TbNiBi2 (P6/mmm)

The starting structure is that of LaGaBi2 (P6/mmm), with La replaced by Tb, and Ga replaced by Ni.

Method
VASP relaxed the atoms and the lattice in PBE, with PBE PAW potentials (Ni_pv, Tb_3, Bi), a 520 eV cutoff, Gaussian smearing of 0.1 eV and 3×3×6 k-points along the computed cell's own vectors. The spins are collinear and spin–orbit coupling is left out, so no moment has an orbital part. An atom's moment is the part within a sphere round it, so the atoms' moments needn't add up to the cell's.

Computing times, on virtual CPUs of a shared server
Method | k-points | Work | Runs | Total CPU time
PBE (VASP) | 3×3×6 | 1 cell of 24 atoms, relaxed | 5 | 6.5 h
A total includes any relaxation, mostly from another method's geometry, and further runs for band edges, spin states, other properties or references, whose cells and meshes can differ.

A machine-learned potential finds that the relaxed structure, once disturbed, distorts and gains about 17 meV per atom or more. The 4f electrons of Tb are frozen in the core, as in Tb³⁺, so no computed moment includes theirs. By Hund's rules the free ion has 9 μB, from spin and orbit together, and a crystal's field can lower that. The PBE formation energy is against the pure elements, each relaxed by the same method, and has no fitted corrections. In a test on known compounds, such values lay typically 0.05 eV per atom from measured enthalpies, and over 0.18 in one case of ten. It doesn't show whether the crystal is stable against other compounds.

Structure
The crystal is hexagonal, P6/mmm (No. 191), with a = 12.893 Å, c = 4.237 Å. These and the sites are of the conventional cell, and the computed one has 24 atoms.

Element | Site | Position | Spin moment in PBE, without the 4f electrons of Tb (μB)
Ni | 6k | 0, 0.1780, 1/2 | 0.00
Tb | 6m | 0.2245, 0.4489, 1/2 | 0.00
Bi | 6j | 0, 0.3005, 0 | 0.00
Bi | 3g | 0, 1/2, 1/2 | 0.00
Bi | 2c | 1/3, 2/3, 0 | 0.00
Bi | 1a | 0, 0, 0 | 0.00

Results
Net spin moment of the 24-atom cell, without the 4f electrons of Tb: PBE gives 0.00 μB
Formation energy: PBE gives −0.313 eV/atom
Volume: PBE gives 25.41 Å³ per atom

In PBE the state given has no atom with a moment of 0.1 μB or more, and no gap or one of under 0.1 eV. Its spins started with sizes of 1.5 μB on Ni. The crystal was first relaxed from a start with parallel spins, and two other patterns of signs were then tried at that geometry. Both ended with much the same moments as the first. An order that wasn't tried may lie lower. The relaxation kept the symmetry of the atoms and their starting spins. Any distortions of under 0.02 Å were then averaged out.